Relaxed structures: HfSnGe2O8

In HfSnGe2O8, every Hf atom was replaced by Si, Ti or Zr. Each began in the structure of HfSnGe2O8, and the atoms and the lattice relaxed within its symmetry.

HfSnGe2O8 (Cmmm), relaxed in SCAN (VASP):
{"group": "Cmmm", "cell": {"a": 6.472, "b": 6.574, "c": 6.088}, "sites": [["Ge", "4k", 0, 0, 0.2499], ["Hf", "2c", 0, 0.5, 0.5], ["O", "4i", 0, 0.1848, 0], ["O", "4j", 0, 0.1843, 0.5], ["O", "8o", 0.2093, 0.5, 0.2509], ["Sn", "2b", 0, 0.5, 0]]}

HfSnGe2O8 (Cmmm), relaxed in PBE (CP2K):
{"group": "Cmmm", "cell": {"a": 6.565, "b": 6.678, "c": 6.203}, "sites": [["Ge", "4k", 0, 0, 0.2509], ["Hf", "2c", 0, 0.5, 0.5], ["O", "4i", 0, 0.1833, 0], ["O", "4j", 0, 0.1854, 0.5], ["O", "8o", 0.2074, 0.5, 0.2539], ["Sn", "2b", 0, 0.5, 0]]}

SiSnGe2O8 (Cmmm), relaxed in PBE (CP2K):
{"group": "Cmmm", "cell": {"a": 6.337, "b": 6.447, "c": 5.946}, "sites": [["Ge", "4k", 0, 0, 0.2617], ["O", "4i", 0, 0.1804, 0], ["O", "4j", 0, 0.2021, 0.5], ["O", "8o", 0.192, 0.5, 0.2789], ["Si", "2c", 0, 0.5, 0.5], ["Sn", "2b", 0, 0.5, 0]]}

TiSnGe2O8 (Cmmm), relaxed in PBE (CP2K):
{"group": "Cmmm", "cell": {"a": 6.524, "b": 6.592, "c": 6.061}, "sites": [["Ge", "4k", 0, 0, 0.256], ["O", "4i", 0, 0.1823, 0], ["O", "4j", 0, 0.191, 0.5], ["O", "8o", 0.2027, 0.5, 0.2639], ["Sn", "2b", 0, 0.5, 0], ["Ti", "2c", 0, 0.5, 0.5]]}

ZrSnGe2O8 (Cmmm), relaxed in SCAN (VASP):
{"group": "Cmmm", "cell": {"a": 6.494, "b": 6.608, "c": 6.114}, "sites": [["Ge", "4k", 0, 0, 0.2487], ["O", "4i", 0, 0.1851, 0], ["O", "4j", 0, 0.1821, 0.5], ["O", "8o", 0.2105, 0.5, 0.2481], ["Sn", "2b", 0, 0.5, 0], ["Zr", "2c", 0, 0.5, 0.5]]}

ZrSnGe2O8 (Cmmm), relaxed in PBE (CP2K):
{"group": "Cmmm", "cell": {"a": 6.596, "b": 6.719, "c": 6.233}, "sites": [["Ge", "4k", 0, 0, 0.2496], ["O", "4i", 0, 0.1836, 0], ["O", "4j", 0, 0.1829, 0.5], ["O", "8o", 0.2089, 0.5, 0.2507], ["Sn", "2b", 0, 0.5, 0], ["Zr", "2c", 0, 0.5, 0.5]]}

TiSnGe2O8 (Cmmm), held on the lattice of HfSnGe2O8, relaxed in PBEsol (VASP):
{"group": "Cmmm", "cell": {"a": 6.489, "b": 6.589, "c": 6.1}, "sites": [["Ge", "4k", 0, 0, 0.2558], ["O", "4i", 0, 0.1823, 0], ["O", "4j", 0, 0.19, 0.5], ["O", "8o", 0.2028, 0.5, 0.2631], ["Sn", "2b", 0, 0.5, 0], ["Ti", "2c", 0, 0.5, 0.5]]}

TiSnGe2O8 (Cmmm), held on the lattice of HfSnGe2O8, relaxed in PBE (CP2K):
{"group": "Cmmm", "cell": {"a": 6.565, "b": 6.678, "c": 6.203}, "sites": [["Ge", "4k", 0, 0, 0.2566], ["O", "4i", 0, 0.1815, 0], ["O", "4j", 0, 0.1901, 0.5], ["O", "8o", 0.2009, 0.5, 0.2643], ["Sn", "2b", 0, 0.5, 0], ["Ti", "2c", 0, 0.5, 0.5]]}
